Relaxed structures: Sc4InN5

In Sc4InN5, every Sc atom was replaced by Al, Ga or Y. Each began in the structure of Sc4InN5, and the atoms and the lattice relaxed within its symmetry.

Y4InN5 (R-3m), held on the lattice of Sc4InN5, relaxed in PBEsol:
{"group": "R-3m", "cell": {"a": 3.194, "c": 38.797}, "sites": [["In", "3a", 0, 0, 0], ["N", "3b", 0, 0, 0.5], ["N", "6c", 0, 0, 0.0983], ["N", "6c", 0, 0, 0.3018], ["Y", "6c", 0, 0, 0.2009], ["Y", "6c", 0, 0, 0.3972]]}
